Relaxed structures: SnGeSSe

In SnGeSSe, every Sn atom was replaced by Fe, Pt or Pb. Each began in the structure of SnGeSSe, and the atoms and the lattice relaxed within its symmetry.

PbGeSSe (Pmc21), held on the lattice of SnGeSSe, relaxed in PBEsol (VASP):
{"group": "Pmc2_1", "cell": {"a": 3.916, "b": 4.222, "c": 10.992}, "sites": [["Ge", "2a", 0, 0.1602, 0.6326], ["Pb", "2b", 0.5, 0.3214, 0.3957], ["S", "2a", 0, 0.2178, 0.8424], ["Se", "2b", 0.5, 0.2438, 0.1293]]}
